Relaxed structures: Ca3Mg7Ag4

One point defect at a time was put into Ca3Mg7Ag4: Mg vacancy (site 3 of 4); Ca vacancy (14-fold site); Mg interstitial. The perfect cell has 42 atoms. Its lattice was held, and the atoms relaxed.

Ca3Mg7Ag4 (C2/m), relaxed in r2SCAN:
{"group": "C2/m", "cell": {"a": 16.701, "b": 4.584, "c": 10.591, "beta": 124.86}, "sites": [["Ag", "4i", 0.1109, 0, 0.8243], ["Ag", "4i", 0.1636, 0.5, 0.2661], ["Ca", "2a", 0, 0, 0], ["Ca", "4i", 0.1933, 0.5, 0.7051], ["Mg", "2c", 0, 0, 0.5], ["Mg", "4i", 0.0112, 0.5, 0.3002], ["Mg", "4i", 0.1639, 0, 0.4266], ["Mg", "4i", 0.1815, 0.5, 0.0167]]}

Ca3Mg7Ag4 (C2/m), relaxed in PBEsol:
{"group": "C2/m", "cell": {"a": 16.589, "b": 4.551, "c": 10.503, "beta": 124.81}, "sites": [["Ag", "4i", 0.1114, 0, 0.8241], ["Ag", "4i", 0.1636, 0.5, 0.2659], ["Ca", "2a", 0, 0, 0], ["Ca", "4i", 0.1936, 0.5, 0.7058], ["Mg", "2c", 0, 0, 0.5], ["Mg", "4i", 0.0109, 0.5, 0.2994], ["Mg", "4i", 0.1643, 0, 0.4269], ["Mg", "4i", 0.1813, 0.5, 0.0173]]}

A neutral Mg vacancy (site 3 of 4) in Ca3Mg7Ag4 (C2/m), 42-atom cell, relaxed in r2SCAN:
41
Lattice="-6.061 0 8.6854 8.3503 -6.8767 0.0066 8.3503 6.8767 0.0066" pbc="T T T"
Ca 8.365 -6.859 0.008
Ca 8.32 -2.292 0.038
Ca 8.365 2.275 0.008
Mg 2.913 -2.292 0.12
Mg 2.855 2.218 0.149
Mg 11.206 0.075 0.155
Ag 13.759 0.052 1.496
Ag 5.408 2.24 1.489
Ag 5.404 -2.292 1.56
Ag 9.469 -4.579 2.342
Ag 9.469 -0.005 2.342
Ag 9.452 4.584 2.314
Ca 11.716 -2.292 2.417
Mg 6.71 4.584 2.404
Ca 3.324 -0.017 2.577
Ca 11.674 2.309 2.583
Mg 6.721 -4.552 2.654
Mg 6.721 -0.032 2.654
Mg 0.143 0.013 3.719
Mg 8.493 2.279 3.726
Mg 8.547 -2.292 3.781
Mg 13.683 0.001 4.315
Mg 5.333 2.291 4.308
Mg 5.335 -2.292 4.402
Mg 2.139 -2.292 4.993
Mg 10.501 -0.004 4.993
Mg 2.151 2.297 4.986
Mg 3.973 4.584 6.012
Mg 3.931 -4.591 6.066
Ca -1.028 -2.292 6.079
Mg 3.931 0.006 6.066
Ca 7.337 -0.123 6.316
Ca -1.013 2.415 6.309
Ag 1.171 -4.605 6.384
Ag 1.171 0.02 6.384
Ag 1.283 4.584 6.402
Ag -3.132 -0.013 7.111
Ag 5.218 2.305 7.118
Ag 5.092 -2.292 7.248
Mg -0.651 -0.048 8.537
Mg 7.7 2.341 8.544

A neutral Mg vacancy (site 3 of 4) in Ca3Mg7Ag4 (C2/m), 42-atom cell, relaxed in PBEsol:
41
Lattice="-6.0114 0 8.6127 8.2946 -6.8264 0.0154 8.2946 6.8264 0.0154" pbc="T T T"
Ca 8.314 -6.794 0.015
Ca 8.314 2.243 0.015
Mg 2.885 -2.275 0.125
Ca 8.266 -2.275 0.052
Mg 11.123 0.08 0.174
Mg 2.828 2.195 0.158
Ag 13.659 0.061 1.477
Ag 5.364 2.214 1.462
Ag 5.353 -2.275 1.573
Ag 9.41 -4.541 2.34
Ag 9.41 -0.01 2.34
Mg 6.664 4.551 2.291
Ag 9.396 4.551 2.306
Ca 11.64 -2.275 2.393
Mg 6.677 -4.518 2.636
Ca 3.304 -0.018 2.561
Mg 6.677 -0.033 2.636
Ca 11.599 2.294 2.577
Mg 0.146 0.009 3.688
Mg 8.44 2.267 3.703
Mg 8.505 -2.275 3.784
Mg 13.593 -0.008 4.28
Mg 5.299 2.283 4.265
Mg 5.313 -2.275 4.389
Mg 2.129 -2.275 4.956
Mg 10.43 -0.007 4.972
Mg 2.135 2.282 4.957
Mg 3.916 -4.556 6.03
Ca -1.022 -2.275 6.014
Mg 3.916 0.005 6.03
Mg 3.948 4.551 5.976
Ag 1.168 -4.565 6.336
Ca 7.302 -0.127 6.31
Ag 1.168 0.014 6.336
Ca -0.993 2.402 6.294
Ag 1.27 4.551 6.413
Ag -3.092 -0.014 7.042
Ag 5.202 2.289 7.058
Ag 5.086 -2.275 7.215
Mg -0.631 -0.071 8.464
Mg 7.664 2.346 8.479

A neutral Ca vacancy (14-fold site) in Ca3Mg7Ag4 (C2/m), 42-atom cell, relaxed in r2SCAN:
41
Lattice="-6.061 0 8.6854 8.3503 -6.8767 0.0066 8.3503 6.8767 0.0066" pbc="T T T"
Mg 11.193 0 0.105
Mg 3.017 -2.114 0.305
Mg 3.017 2.114 0.305
Ag 13.714 0 1.457
Ag 5.553 -2.355 1.571
Ag 5.553 2.355 1.571
Ag 9.456 -4.506 2.312
Ag 9.345 0 2.274
Ag 9.456 4.506 2.312
Ca 11.656 -2.225 2.548
Ca 11.656 2.225 2.548
Mg 6.738 -4.704 2.609
Mg 6.738 4.704 2.609
Mg 6.507 0 2.75
Mg 0.449 0 3.645
Mg 8.411 -2.28 3.687
Mg 8.411 2.28 3.687
Mg 13.655 0 4.333
Mg 5.291 -2.389 4.357
Mg 5.291 2.389 4.357
Mg 10.427 0 4.946
Mg 2.153 -2.337 4.955
Mg 2.153 2.337 4.955
Mg 3.94 0 5.975
Mg 3.914 -4.635 6.143
Ca -1.019 -2.232 6.133
Ca -1.019 2.232 6.133
Mg 3.914 4.635 6.143
Ca 7.277 0 6.164
Ag 9.494 -2.285 6.355
Ag 1.223 0 6.388
Ag 9.494 2.285 6.355
Ag -3.069 0 7.137
Ag 5.197 -2.337 7.175
Ag 5.197 2.337 7.175
Mg 7.695 -2.317 8.534
Mg 7.695 2.317 8.534
Mg -0.592 0 8.629
Ca 2.305 -2.33 8.669
Ca 10.618 0 8.656
Ca 2.305 2.33 8.669

A neutral Ca vacancy (14-fold site) in Ca3Mg7Ag4 (C2/m), 42-atom cell, relaxed in PBEsol:
41
Lattice="-6.0114 0 8.6127 8.2946 -6.8264 0.0154 8.2946 6.8264 0.0154" pbc="T T T"
Mg 11.112 0 0.127
Mg 2.998 -2.084 0.317
Mg 2.998 2.084 0.317
Ag 13.617 0 1.464
Ag 5.516 -2.339 1.567
Ag 5.516 2.339 1.567
Ag 9.39 -4.463 2.294
Ag 9.281 0 2.262
Ag 9.39 4.463 2.294
Ca 11.58 -2.213 2.531
Ca 11.58 2.213 2.531
Mg 6.692 -4.668 2.592
Mg 6.692 4.668 2.592
Mg 6.458 0 2.739
Mg 0.468 0 3.602
Mg 8.36 -2.26 3.669
Mg 8.36 2.26 3.669
Mg 5.255 -2.374 4.335
Mg 13.565 0 4.311
Mg 5.255 2.374 4.335
Mg 2.138 -2.318 4.913
Mg 10.359 0 4.911
Mg 2.138 2.318 4.913
Mg 3.924 0 5.949
Mg 3.892 -4.6 6.116
Ca -1.006 -2.217 6.088
Ca 7.234 0 6.133
Ca -1.006 2.217 6.088
Mg 3.892 4.6 6.116
Ag 9.434 -2.269 6.313
Ag 1.216 0 6.34
Ag 9.434 2.269 6.313
Ag 5.18 -2.323 7.136
Ag -3.028 0 7.07
Ag 5.18 2.323 7.136
Mg 7.665 -2.301 8.472
Mg 7.665 2.301 8.472
Ca 2.299 -2.311 8.602
Mg -0.562 0 8.554
Ca 10.553 0 8.597
Ca 2.299 2.311 8.602

A neutral Mg interstitial in Ca3Mg7Ag4 (C2/m), 42-atom cell, relaxed in r2SCAN:
{"group": "C2/m", "cell": {"a": 16.701, "b": 13.753, "c": 10.591, "beta": 124.86}, "sites": [["Ag", "4i", 0.1122, 0.5, 0.8223], ["Ag", "4i", 0.1698, 0, 0.2747], ["Ag", "8j", 0.1061, 0.1685, 0.8273], ["Ag", "8j", 0.1679, 0.3391, 0.2718], ["Ca", "2b", 0, 0.5, 0], ["Ca", "4g", 0, 0.2208, 0], ["Ca", "4i", 0.1895, 0, 0.6971], ["Ca", "8j", 0.1941, 0.3308, 0.7054], ["Mg", "2a", 0, 0, 0], ["Mg", "2d", 0, 0.5, 0.5], ["Mg", "4h", 0, 0.1676, 0.5], ["Mg", "4i", 0.0115, 0, 0.3006], ["Mg", "4i", 0.1636, 0.5, 0.4295], ["Mg", "4i", 0.1844, 0, 0.0166], ["Mg", "8j", 0.011, 0.3374, 0.3024], ["Mg", "8j", 0.1598, 0.1693, 0.4191], ["Mg", "8j", 0.1873, 0.3381, 0.0194]]}

A neutral Mg interstitial in Ca3Mg7Ag4 (C2/m), 42-atom cell, relaxed in PBEsol:
43
Lattice="-6.0114 0 8.6127 8.2946 -6.8264 0.0154 8.2946 6.8264 0.0154" pbc="T T T"
Mg 2.993 -2.214 0.168
Mg 11.27 0 0.16
Mg 2.993 2.214 0.168
Ag 5.502 -2.298 1.489
Ag 13.675 0 1.548
Ag 5.502 2.298 1.489
Ag 1.167 -2.201 2.333
Ag 1.167 2.201 2.333
Ag 9.482 0 2.379
Ca 11.615 -2.31 2.546
Ca 11.615 2.31 2.546
Mg 6.673 -4.601 2.604
Ca 3.345 0 2.6
Mg 6.686 0 2.602
Mg 6.673 4.601 2.604
Mg 8.447 -2.309 3.623
Mg 8.447 2.309 3.623
Mg 0.146 0 3.686
Mg 5.301 -2.289 4.311
Mg -2.994 0 4.296
Mg 5.301 2.289 4.311
Mg 10.455 0 4.935
Mg 2.155 -2.309 4.999
Mg 2.155 2.309 4.999
Mg 3.928 -4.601 6.018
Mg 3.917 0 6.019
Ca 7.257 0 6.022
Mg 3.928 4.601 6.018
Ca -1.013 -2.31 6.075
Ca -1.013 2.31 6.075
Ag 1.12 0 6.243
Ag 9.435 -2.2 6.289
Ag 9.435 2.2 6.289
Ag 5.1 -2.298 7.133
Ag -3.073 0 7.074
Ag 5.1 2.298 7.133
Mg 7.608 -2.214 8.454
Mg -0.668 0 8.461
Mg 7.608 2.214 8.454
Ca 2.295 -3.014 8.618
Ca -6 0 8.602
Mg 2.296 0 8.617
Ca 2.295 3.014 8.618
